Relaxed structures: YSc3In3N7

In YSc3In3N7, every In atom was replaced by Al or Ga. Each began in the structure of YSc3In3N7, and the atoms and the lattice relaxed within its symmetry.

YSc3Al3N7 (R3m), relaxed in PBEsol (VASP):
{"group": "R3m", "cell": {"a": 3.091, "c": 52.752}, "sites": [["Al", "3a", 0, 0, 0.0039], ["Al", "3a", 0, 0, 0.14], ["Al", "3a", 0, 0, 0.4294], ["N", "3a", 0, 0, 0.0749], ["N", "3a", 0, 0, 0.2108], ["N", "3a", 0, 0, 0.3587], ["N", "3a", 0, 0, 0.4946], ["N", "3a", 0, 0, 0.6496], ["N", "3a", 0, 0, 0.7848], ["N", "3a", 0, 0, 0.9269], ["Sc", "3a", 0, 0, 0.5688], ["Sc", "3a", 0, 0, 0.7167], ["Sc", "3a", 0, 0, 0.8526], ["Y", "3a", 0, 0, 0.2883]]}

YSc3Ga3N7 (R3m), unstable to distortion according to a learned potential, relaxed in PBEsol (VASP):
{"group": "R3m", "cell": {"a": 3.153, "c": 53.003}, "sites": [["Ga", "3a", 0, 0, 0.5712], ["Ga", "3a", 0, 0, 0.8591], ["Ga", "3a", 0, 0, 0.9967], ["N", "3a", 0, 0, 0.0731], ["N", "3a", 0, 0, 0.215], ["N", "3a", 0, 0, 0.3518], ["N", "3a", 0, 0, 0.5035], ["N", "3a", 0, 0, 0.6409], ["N", "3a", 0, 0, 0.7885], ["N", "3a", 0, 0, 0.9265], ["Sc", "3a", 0, 0, 0.1465], ["Sc", "3a", 0, 0, 0.2839], ["Sc", "3a", 0, 0, 0.431], ["Y", "3a", 0, 0, 0.7122]]}

YSc3Ga3N7 (R3m), held on the lattice of YSc3In3N7, relaxed in PBEsol (VASP):
{"group": "R3m", "cell": {"a": 3.274, "c": 55.273}, "sites": [["Ga", "3a", 0, 0, 0.5716], ["Ga", "3a", 0, 0, 0.859], ["Ga", "3a", 0, 0, 0.9974], ["N", "3a", 0, 0, 0.0726], ["N", "3a", 0, 0, 0.2145], ["N", "3a", 0, 0, 0.3523], ["N", "3a", 0, 0, 0.5026], ["N", "3a", 0, 0, 0.6409], ["N", "3a", 0, 0, 0.7879], ["N", "3a", 0, 0, 0.9268], ["Sc", "3a", 0, 0, 0.1462], ["Sc", "3a", 0, 0, 0.2845], ["Sc", "3a", 0, 0, 0.4309], ["Y", "3a", 0, 0, 0.7127]]}
